Crystal record: GeZr2O6 (Cm)

GeZr2O6 was derived from HfTi2O6 (Cm; itself made from TiO2 by substitution) by replacing Ti by Zr, then replacing Hf by Ge.

How was it computed?
We optimised the atoms and lattice with plane-wave r2SCAN in our DFT code, keeping the symmetry. We then ran the hybrid HSE06 (our DFT code) on the result. For comparison we relaxed it with PBEsol (our DFT code).

Computing times, on virtual CPUs of a shared AMD EPYC server
Method | k-points | One run
r2SCAN (our DFT code) | 7×5×7 | 81 s on 1 CPU
PBEsol (our DFT code) | 7×5×7 | 51 s on 1 CPU
r2SCAN+D3(BJ) (our DFT code) | 7×5×7 | 46 s on 1 CPU
TASK (VASP) | 7×5×7 | not given
HSE06 (our DFT code) | 4×3×4 | 55 s on 1 CPU
CAM-B3LYP (VASP) | 4×3×4 | not given
HSE06+BSE (VASP) | 7×5×7 | not given
One run is the wall time to compute the 9-atom cell from scratch, at fixed geometry with those k-points, plus any analysis of its bands, orbitals and charges, which differs between methods. The time of a method with +BSE in its name includes its semilocal bands and screening, but not the run whose gap it borrows.

What does the calculation predict?
Property | r2SCAN | HSE06 | PBEsol
Band gap (eV) | 3.21 | 4.30 | 2.62
Formation energy (eV/atom) | −2.920 | n/a | −2.759
Volume per atom (Å³) | 12.50 | n/a | 12.45
Mean static permittivity | 22.8 | n/a | 22.4

In r2SCAN the gap is nearly direct; the valence edge is mainly O p; the conduction edge is mainly Zr d and Ge s. CAM-B3LYP typically makes a semiconductor's gap 2.5 eV too wide. The hybrid CAM-B3LYP in the program VASP disagrees on the band gap, giving 7.66 eV. Excitons were added by the Bethe-Salpeter equation (HSE06+BSE, in VASP), on r2SCAN bands moved rigidly to the gap of HSE06. In tests, such excitons' binding energies lay 10 to 90% above those of published calculations. The ions are held still. In a polar crystal their screening weakens the real binding, at times severalfold if it is well under 1 eV. The equation's k-mesh and limited bands can put its refractive index 5% off, or 10% near the absorption edge. HSE06's gap is often 1 to 3 eV too narrow in a wide-gap crystal, and about 1 eV in a thin film, which puts the excitons too low by as much, and an index up to 15% too high. In HSE06+BSE, the lowest direct exciton's binding energy is 0.57 eV and the mean refractive index at 589 nm is 2.11. The binding energy counts from the smallest direct gap, and that exciton is dark or weak.

What is known of its stability?
At 0 K, r2SCAN finds no imaginary vibration at the zone centre.

Where are the atoms?
{"space_group": "Cm (No. 8)", "abc_angstrom": [14.641, 3.153, 4.873], "angles": [90, 90.48, 90], "sites": [["O", "2a", 0.4328, 0, 0.7216], ["O", "2a", 0.7853, 0, 0.802], ["O", "2a", 0.0995, 0, 0.8], ["O", "2a", 0.8972, 0, 0.1791], ["O", "2a", 0.2346, 0, 0.1892], ["O", "2a", 0.5601, 0, 0.3195], ["Zr", "2a", 0.6587, 0, 0.0082], ["Zr", "2a", 0.9907, 0, 0.5004], ["Ge", "2a", 0.341, 0, 0.9798]]}